Relaxed structures: Ag2CdSnSe4

In Ag2CdSnSe4, one Cd atom in 4 was replaced by Al, Zn or In. All runs used one cell of 32 atoms, in which the atoms and the lattice relaxed.

Al substituting for Cd in Ag2CdSnSe4 (Pm), 1 in 4, relaxed in r2SCAN:
32
Lattice="-6.9312 0 7.4006 7.0378 0 7.5086 6.9845 8.5713 0.054" pbc="T T T"
Ag 7.037 8.559 0.177
Se 6.195 6.428 1.532
Se 2.706 2.171 3.746
Cd -0.006 2.156 3.768
Se 2.608 6.428 3.814
Al 7.009 6.428 3.825
Ag 3.791 4.32 4.884
Ag 3.791 8.537 4.884
Ag 10.631 8.527 4.93
Se 6.4 4.457 4.988
Se 6.4 8.4 4.988
Se -0.765 4.232 5.125
Se -4.216 0.055 7.406
Se 2.768 4.231 7.459
Ag 7.103 4.399 7.529
Ag 7.103 8.458 7.529
Ag 0.106 4.298 7.578
Se 9.789 4.324 7.603
Se 9.789 8.533 7.603
Se -0.788 2.076 8.699
Sn 3.553 6.428 8.735
Sn -3.331 2.149 8.772
Sn 3.654 2.136 8.826
Se 6.197 2.21 8.753
Se 6.091 6.428 8.877
Sn 10.612 6.428 8.991
Se 2.549 6.428 11.133
Cd 0.048 2.13 11.223
Se 2.759 2.115 11.201
Cd 6.909 6.428 11.424
Ag 3.7 4.33 12.33
Se -0.711 0.054 12.579

Al substituting for Cd in Ag2CdSnSe4 (Pm), 1 in 4, relaxed in PBEsol:
32
Lattice="-6.8651 0 7.2752 6.9617 0 7.3729 6.9134 8.5307 0.0488" pbc="T T T"
Ag 6.973 8.515 0.176
Se 6.165 6.398 1.456
Cd -0.001 2.155 3.699
Se 2.682 2.167 3.736
Se 2.583 6.398 3.786
Al 6.936 6.398 3.762
Ag 3.738 4.31 4.797
Ag 3.738 8.486 4.797
Se 6.312 4.413 4.908
Se 6.312 8.383 4.908
Ag 10.501 8.501 4.854
Se -0.776 4.22 5.035
Se -4.199 0.042 7.246
Se 2.714 4.223 7.295
Se 9.65 4.289 7.422
Ag 7.027 4.357 7.407
Ag 7.027 8.439 7.407
Se 9.65 8.507 7.422
Ag 0.108 4.281 7.452
Se -0.751 2.077 8.515
Sn -3.303 2.134 8.621
Se 6.162 2.188 8.564
Sn 3.525 6.398 8.591
Sn 3.61 2.132 8.67
Se 6.074 6.398 8.676
Sn 10.498 6.398 8.809
Cd 0.047 2.11 11.023
Se 2.547 6.398 11.004
Se 2.731 2.098 11.06
Cd 6.837 6.398 11.207
Ag 3.636 4.295 12.13
Se -0.727 0.045 12.359

Zn substituting for Cd in Ag2CdSnSe4 (Pm), 1 in 4, relaxed in r2SCAN:
32
Lattice="-7.0148 0 7.5217 7.0556 0 7.5676 7.0352 8.3785 0.023" pbc="T T T"
Ag 7.109 8.336 0.141
Se 6.187 6.284 1.526
Se 2.666 2.122 3.723
Cd -0.065 2.078 3.848
Se 2.602 6.284 3.754
Zn 6.95 6.284 3.875
Ag 3.825 4.218 4.907
Ag 3.825 8.349 4.907
Ag 10.736 8.312 4.883
Se 6.395 4.315 5.105
Se 6.395 8.253 5.105
Se -0.78 4.151 5.217
Se -4.278 0.011 7.514
Se 2.757 4.178 7.537
Se 9.818 4.214 7.601
Ag 7.142 4.254 7.585
Ag 7.142 8.314 7.585
Se 9.818 8.354 7.601
Ag 0.094 4.232 7.662
Sn -3.378 2.096 8.918
Se -0.853 2.052 8.854
Sn 3.657 2.093 8.941
Se 6.182 2.137 8.877
Sn 3.598 6.284 8.938
Se 6.122 6.284 8.953
Sn 10.699 6.284 9.029
Se 2.497 6.284 11.218
Se 2.687 2.067 11.267
Cd -0.045 2.111 11.393
Cd 6.927 6.284 11.494
Ag 3.721 4.256 12.405
Se -0.759 0.038 12.762

Zn substituting for Cd in Ag2CdSnSe4 (Pm), 1 in 4, relaxed in PBEsol:
32
Lattice="-6.9394 0 7.3611 6.9627 0 7.3901 6.951 8.388 0.0145" pbc="T T T"
Ag 7.018 8.352 0.127
Se 6.163 6.291 1.437
Se 2.65 2.128 3.705
Se 2.597 6.291 3.726
Cd -0.052 2.082 3.764
Zn 6.89 6.291 3.776
Ag 3.743 4.223 4.83
Ag 10.564 8.34 4.805
Ag 3.743 8.359 4.83
Se 6.294 4.316 4.971
Se 6.294 8.266 4.971
Se -0.792 4.163 5.078
Se -4.268 0.008 7.317
Se 2.683 4.186 7.331
Ag 7.038 4.243 7.418
Se 9.653 4.215 7.38
Ag 7.038 8.339 7.418
Se 9.653 8.367 7.38
Ag 0.078 4.23 7.488
Se -0.811 2.064 8.617
Se 6.14 2.13 8.631
Sn -3.349 2.098 8.712
Sn 3.602 2.096 8.727
Sn 3.551 6.291 8.729
Se 6.088 6.291 8.694
Sn 10.568 6.291 8.794
Se 2.484 6.291 11.041
Cd -0.04 2.112 11.139
Se 2.661 2.066 11.081
Cd 6.86 6.291 11.214
Ag 3.625 4.242 12.166
Se -0.781 0.031 12.454

In substituting for Cd in Ag2CdSnSe4 (Pm), 1 in 4, relaxed in r2SCAN:
32
Lattice="-6.9646 0 7.4252 7.0836 0 7.5451 7.0241 8.6383 0.0599" pbc="T T T"
Se 6.17 6.479 1.383
Cd -0.016 2.197 3.785
Se 2.698 2.162 3.751
Se 2.669 6.479 3.784
In 7.015 6.479 3.88
Ag 3.722 0.009 4.917
Ag 3.742 4.324 4.892
Ag 3.742 8.633 4.892
Se -0.724 4.303 5.111
Se 6.35 4.341 5.126
Se 6.35 8.616 5.126
Ag -6.882 0.007 7.503
Se -4.22 0.029 7.47
Se 2.804 4.29 7.53
Ag 0.142 4.312 7.563
Se 9.829 4.33 7.626
Ag 7.153 4.356 7.64
Ag 7.153 8.602 7.64
Se 9.829 8.628 7.626
Se -0.807 2.148 8.752
Sn -3.354 2.163 8.805
Se 6.217 2.171 8.812
Sn 3.639 6.479 8.805
Sn 3.67 2.156 8.865
Se 6.185 6.479 8.872
Sn 10.655 6.479 8.964
Se 2.757 2.157 11.236
Se 2.728 6.479 11.224
Cd 0.044 2.122 11.271
Cd 7.012 6.479 11.417
Ag 3.781 4.31 12.402
Se -0.665 0.017 12.596

In substituting for Cd in Ag2CdSnSe4 (Pm), 1 in 4, relaxed in PBEsol:
32
Lattice="-6.8939 0 7.2942 6.9996 0 7.4007 6.9468 8.6079 0.0532" pbc="T T T"
Ag 0.077 0.003 0.085
Se 6.135 6.456 1.304
Cd -0.007 2.191 3.711
Se 2.678 2.159 3.74
Se 2.643 6.456 3.764
In 6.942 6.456 3.805
Ag 3.658 0.013 4.844
Ag 3.682 4.318 4.813
Ag 3.682 8.594 4.813
Se -0.734 4.291 5.011
Se 6.257 4.312 5.029
Se 6.257 8.6 5.029
Se -4.208 0.023 7.304
Ag 0.129 4.301 7.432
Se 2.739 4.281 7.357
Se 9.685 4.306 7.444
Se 9.685 8.606 7.444
Ag 7.066 4.332 7.501
Ag 7.066 8.58 7.501
Se -0.767 2.143 8.555
Sn -3.324 2.152 8.645
Se 6.179 2.161 8.609
Sn 3.599 6.456 8.641
Sn 3.623 2.152 8.698
Se 6.155 6.456 8.661
Sn 10.528 6.456 8.78
Cd 0.046 2.113 11.058
Se 2.731 2.145 11.087
Se 2.721 6.456 11.079
Cd 6.933 6.456 11.19
Ag 3.711 4.291 12.192
Se -0.681 0.013 12.359
